Relaxed structures: Mo2Si

Biaxial strain was applied to Mo2Si in the (0001) plane. Positive strain is tensile. The atoms and the rest of the lattice relaxed, so that the only stress is the imposed one.

Mo2Si (P-31m), -1.5% biaxial strain in the (0001) plane, relaxed in r2SCAN (VASP):
{"group": "P-31m", "cell": {"a": 5.776, "c": 5.433}, "sites": [["Mo", "6k", 0, 0.389, 0.1847], ["Si", "1a", 0, 0, 0], ["Si", "2d", "1/3", "2/3", 0.5]]}

Mo2Si (P-31m), -1.5% biaxial strain in the (0001) plane, relaxed in PBEsol (VASP):
{"group": "P-31m", "cell": {"a": 5.681, "c": 5.54}, "sites": [["Mo", "6k", 0, 0.3908, 0.1825], ["Si", "1a", 0, 0, 0], ["Si", "2d", "1/3", "2/3", 0.5]]}

Mo2Si (P-31m), -0.75% biaxial strain in the (0001) plane, relaxed in r2SCAN (VASP):
{"group": "P-31m", "cell": {"a": 5.82, "c": 5.377}, "sites": [["Mo", "6k", 0, 0.3883, 0.1855], ["Si", "1a", 0, 0, 0], ["Si", "2d", "1/3", "2/3", 0.5]]}

Mo2Si (P-31m), -0.75% biaxial strain in the (0001) plane, relaxed in PBEsol (VASP):
{"group": "P-31m", "cell": {"a": 5.724, "c": 5.469}, "sites": [["Mo", "6k", 0, 0.3898, 0.1837], ["Si", "1a", 0, 0, 0], ["Si", "2d", "1/3", "2/3", 0.5]]}

Mo2Si (P-31m), +0.75% biaxial strain in the (0001) plane, relaxed in r2SCAN (VASP):
{"group": "P-31m", "cell": {"a": 5.908, "c": 5.277}, "sites": [["Mo", "6k", 0, 0.3875, 0.1865], ["Si", "1a", 0, 0, 0], ["Si", "2d", "1/3", "2/3", 0.5]]}

Mo2Si (P-31m), +0.75% biaxial strain in the (0001) plane, relaxed in PBEsol (VASP):
{"group": "P-31m", "cell": {"a": 5.811, "c": 5.345}, "sites": [["Mo", "6k", 0, 0.3882, 0.1855], ["Si", "1a", 0, 0, 0], ["Si", "2d", "1/3", "2/3", 0.5]]}

Mo2Si (P-31m), +1.5% biaxial strain in the (0001) plane, relaxed in r2SCAN (VASP):
{"group": "P-31m", "cell": {"a": 5.952, "c": 5.232}, "sites": [["Mo", "6k", 0, 0.3873, 0.1869], ["Si", "1a", 0, 0, 0], ["Si", "2d", "1/3", "2/3", 0.5]]}

Mo2Si (P-31m), +1.5% biaxial strain in the (0001) plane, relaxed in PBEsol (VASP):
{"group": "P-31m", "cell": {"a": 5.854, "c": 5.292}, "sites": [["Mo", "6k", 0, 0.3877, 0.1862], ["Si", "1a", 0, 0, 0], ["Si", "2d", "1/3", "2/3", 0.5]]}

Mo2Si (P-31m), +1.5% biaxial strain in the (0001) plane, other dimensions held, relaxed in r2SCAN (VASP):
{"group": "P-31m", "cell": {"a": 5.952, "c": 5.325}, "sites": [["Mo", "6k", 0, 0.3887, 0.1851], ["Si", "1a", 0, 0, 0], ["Si", "2d", "1/3", "2/3", 0.5]]}

Mo2Si (P-31m), +1.5% biaxial strain in the (0001) plane, other dimensions held, relaxed in PBEsol (VASP):
{"group": "P-31m", "cell": {"a": 5.854, "c": 5.404}, "sites": [["Mo", "6k", 0, 0.3896, 0.1839], ["Si", "1a", 0, 0, 0], ["Si", "2d", "1/3", "2/3", 0.5]]}
